Relaxed structures: W2Mo3

A uniaxial stress strained W2Mo3 along [001]. Positive strain is tensile. Indices refer to the conventional cell of the ordered crystal (C2/m). On the cubic axes of the simpler crystal in which Mo and W aren't told apart, [001] is of the type <111>. The atoms and the rest of the lattice relaxed, so that the only stress is the imposed one.

W2Mo3 (C2/m), relaxed in r2SCAN (VASP):
{"group": "C2/m", "cell": {"a": 13.035, "b": 4.469, "c": 2.742, "beta": 98.0}, "sites": [["Mo", "2a", 0, 0, 0], ["Mo", "4i", 0.2, 0, 0.8018], ["W", "4i", 0.1001, 0.5, 0.3997]]}

W2Mo3 (C2/m), -1% uniaxial strain along [001], relaxed in r2SCAN (VASP):
{"group": "C2/m", "cell": {"a": 13.075, "b": 4.482, "c": 2.714, "beta": 97.91}, "sites": [["Mo", "2a", 0, 0, 0], ["Mo", "4i", 0.2, 0, 0.802], ["W", "4i", 0.1001, 0.5, 0.3996]]}

W2Mo3 (C2/m), -1% uniaxial strain along [001], relaxed in PBE (GPAW):
{"group": "C2/m", "cell": {"a": 13.107, "b": 4.492, "c": 2.717, "beta": 97.94}, "sites": [["Mo", "2a", 0, 0, 0], ["Mo", "4i", 0.2001, 0, 0.8017], ["W", "4i", 0.1001, 0.5, 0.3996]]}

W2Mo3 (C2/m), +1% uniaxial strain along [001], relaxed in r2SCAN (VASP):
{"group": "C2/m", "cell": {"a": 12.998, "b": 4.455, "c": 2.769, "beta": 98.12}, "sites": [["Mo", "2a", 0, 0, 0], ["Mo", "4i", 0.2, 0, 0.8016], ["W", "4i", 0.1001, 0.5, 0.3998]]}

W2Mo3 (C2/m), +1% uniaxial strain along [001], relaxed in PBE (GPAW):
{"group": "C2/m", "cell": {"a": 13.033, "b": 4.464, "c": 2.772, "beta": 98.12}, "sites": [["Mo", "2a", 0, 0, 0], ["Mo", "4i", 0.2001, 0, 0.8013], ["W", "4i", 0.1001, 0.5, 0.3998]]}

W2Mo3 (C2/m), +2% uniaxial strain along [001], relaxed in r2SCAN (VASP):
{"group": "C2/m", "cell": {"a": 12.962, "b": 4.441, "c": 2.796, "beta": 98.24}, "sites": [["Mo", "2a", 0, 0, 0], ["Mo", "4i", 0.2, 0, 0.8015], ["W", "4i", 0.1001, 0.5, 0.3999]]}

W2Mo3 (C2/m), +2% uniaxial strain along [001], relaxed in PBE (GPAW):
{"group": "C2/m", "cell": {"a": 12.995, "b": 4.45, "c": 2.799, "beta": 98.23}, "sites": [["Mo", "2a", 0, 0, 0], ["Mo", "4i", 0.2001, 0, 0.8012], ["W", "4i", 0.1001, 0.5, 0.3999]]}

W2Mo3 (C2/m), +2% uniaxial strain along [001], other dimensions held, relaxed in r2SCAN (VASP):
{"group": "C2/m", "cell": {"a": 13.04, "b": 4.469, "c": 2.796, "beta": 98.16}, "sites": [["Mo", "2a", 0, 0, 0], ["Mo", "4i", 0.2, 0, 0.8015], ["W", "4i", 0.1001, 0.5, 0.3999]]}

W2Mo3 (C2/m), +2% uniaxial strain along [001], other dimensions held, relaxed in PBE (GPAW):
{"group": "C2/m", "cell": {"a": 13.076, "b": 4.478, "c": 2.799, "beta": 98.18}, "sites": [["Mo", "2a", 0, 0, 0], ["Mo", "4i", 0.2001, 0, 0.8011], ["W", "4i", 0.1001, 0.5, 0.3999]]}
